Relaxed structures: Ba7Sb3N2

Hydrostatic pressure was applied to Ba7Sb3N2. The atoms and the lattice relaxed at each pressure.

Ba7Sb3N2 (I4/mmm), relaxed in SG4 (VASP):
{"group": "I4/mmm", "cell": {"a": 5.294, "c": 28.932}, "sites": [["Ba", "2a", 0, 0, 0], ["Ba", "4e", 0, 0, 0.1997], ["Ba", "8g", 0, 0.5, 0.0971], ["N", "4e", 0, 0, 0.0965], ["Sb", "2b", 0, 0, 0.5], ["Sb", "4e", 0, 0, 0.3208]]}

Ba7Sb3N2 (I4/mmm), at 1.5 GPa, relaxed in r2SCAN (VASP):
{"group": "I4/mmm", "cell": {"a": 5.311, "c": 29.041}, "sites": [["Ba", "2a", 0, 0, 0], ["Ba", "4e", 0, 0, 0.2002], ["Ba", "8g", 0, 0.5, 0.0973], ["N", "4e", 0, 0, 0.0964], ["Sb", "2b", 0, 0, 0.5], ["Sb", "4e", 0, 0, 0.3202]]}

Ba7Sb3N2 (I4/mmm), at 1.5 GPa, relaxed in PBEsol (VASP):
{"group": "I4/mmm", "cell": {"a": 5.24, "c": 28.568}, "sites": [["Ba", "2a", 0, 0, 0], ["Ba", "4e", 0, 0, 0.1999], ["Ba", "8g", 0, 0.5, 0.0971], ["N", "4e", 0, 0, 0.0969], ["Sb", "2b", 0, 0, 0.5], ["Sb", "4e", 0, 0, 0.3205]]}

Ba7Sb3N2 (I4/mmm), at 1.5 GPa, relaxed in SG4 (VASP):
{"group": "I4/mmm", "cell": {"a": 5.232, "c": 28.564}, "sites": [["Ba", "2a", 0, 0, 0], ["Ba", "4e", 0, 0, 0.2], ["Ba", "8g", 0, 0.5, 0.097], ["N", "4e", 0, 0, 0.0969], ["Sb", "2b", 0, 0, 0.5], ["Sb", "4e", 0, 0, 0.3206]]}

Ba7Sb3N2 (I4/mmm), at 3 GPa, relaxed in r2SCAN (VASP):
{"group": "I4/mmm", "cell": {"a": 5.255, "c": 28.722}, "sites": [["Ba", "2a", 0, 0, 0], ["Ba", "4e", 0, 0, 0.2004], ["Ba", "8g", 0, 0.5, 0.0973], ["N", "4e", 0, 0, 0.0967], ["Sb", "2b", 0, 0, 0.5], ["Sb", "4e", 0, 0, 0.32]]}

Ba7Sb3N2 (I4/mmm), at 3 GPa, relaxed in PBEsol (VASP):
{"group": "I4/mmm", "cell": {"a": 5.187, "c": 28.253}, "sites": [["Ba", "2a", 0, 0, 0], ["Ba", "4e", 0, 0, 0.2002], ["Ba", "8g", 0, 0.5, 0.0971], ["N", "4e", 0, 0, 0.0973], ["Sb", "2b", 0, 0, 0.5], ["Sb", "4e", 0, 0, 0.3203]]}

Ba7Sb3N2 (I4/mmm), at 3 GPa, relaxed in SG4 (VASP):
{"group": "I4/mmm", "cell": {"a": 5.179, "c": 28.241}, "sites": [["Ba", "2a", 0, 0, 0], ["Ba", "4e", 0, 0, 0.2003], ["Ba", "8g", 0, 0.5, 0.0969], ["N", "4e", 0, 0, 0.0973], ["Sb", "2b", 0, 0, 0.5], ["Sb", "4e", 0, 0, 0.3205]]}

Ba7Sb3N2 (I4/mmm), at 4.5 GPa, relaxed in r2SCAN (VASP):
{"group": "I4/mmm", "cell": {"a": 5.206, "c": 28.437}, "sites": [["Ba", "2a", 0, 0, 0], ["Ba", "4e", 0, 0, 0.2006], ["Ba", "8g", 0, 0.5, 0.0972], ["N", "4e", 0, 0, 0.097], ["Sb", "2b", 0, 0, 0.5], ["Sb", "4e", 0, 0, 0.3199]]}

Ba7Sb3N2 (I4/mmm), at 4.5 GPa, relaxed in PBEsol (VASP):
{"group": "I4/mmm", "cell": {"a": 5.14, "c": 27.973}, "sites": [["Ba", "2a", 0, 0, 0], ["Ba", "4e", 0, 0, 0.2004], ["Ba", "8g", 0, 0.5, 0.0969], ["N", "4e", 0, 0, 0.0978], ["Sb", "2b", 0, 0, 0.5], ["Sb", "4e", 0, 0, 0.3203]]}

Ba7Sb3N2 (I4/mmm), at 4.5 GPa, relaxed in SG4 (VASP):
{"group": "I4/mmm", "cell": {"a": 5.132, "c": 27.956}, "sites": [["Ba", "2a", 0, 0, 0], ["Ba", "4e", 0, 0, 0.2005], ["Ba", "8g", 0, 0.5, 0.0968], ["N", "4e", 0, 0, 0.0978], ["Sb", "2b", 0, 0, 0.5], ["Sb", "4e", 0, 0, 0.3205]]}
